Relaxed structures: Pt2GeSi

Films of Pt2GeSi with (100) faces were cut to different thicknesses. Each has the bulk's composition, and bare surfaces. Indices refer to the conventional cell of the ordered crystal (Pmn21). The in-plane lattice was held at the bulk's, and all atoms relaxed.

The (100) surface of Pt2GeSi (Pmn21), 5.4 Å film, relaxed in PBEsol (GPAW):
12
Lattice="5.7075 0 0 0 6.0149 0 0 0 16.6248" pbc="T T F"
Ge 3.228 5.585 6.417
Si 0.378 3.383 6.634
Pt 1.344 1.204 6.682
Pt 4.279 1.812 6.687
Si 5.372 0.479 8.312
Ge 2.558 2.547 8.312
Pt 4.343 4.267 8.312
Pt 1.422 4.828 8.312
Pt 1.344 1.204 9.943
Pt 4.279 1.812 9.938
Si 0.378 3.383 9.991
Ge 3.228 5.585 10.207

The (100) surface of Pt2GeSi (Pmn21), 7.2 Å film, relaxed in PBEsol (GPAW):
16
Lattice="5.7075 0 0 0 6.0149 0 0 0 18.4372" pbc="T T F"
Ge 3.262 5.572 6.329
Si 0.393 3.367 6.618
Pt 1.354 1.205 6.708
Pt 4.259 1.809 6.715
Pt 1.408 4.837 8.241
Si 5.356 0.505 8.328
Pt 4.353 4.232 8.266
Ge 2.538 2.531 8.373
Si 0.351 3.512 10.109
Ge 3.169 5.538 10.064
Pt 1.354 1.225 10.171
Pt 4.299 1.83 10.196
Pt 4.353 4.212 11.73
Pt 1.449 4.816 11.722
Si 5.315 0.36 11.819
Ge 2.445 2.565 12.109
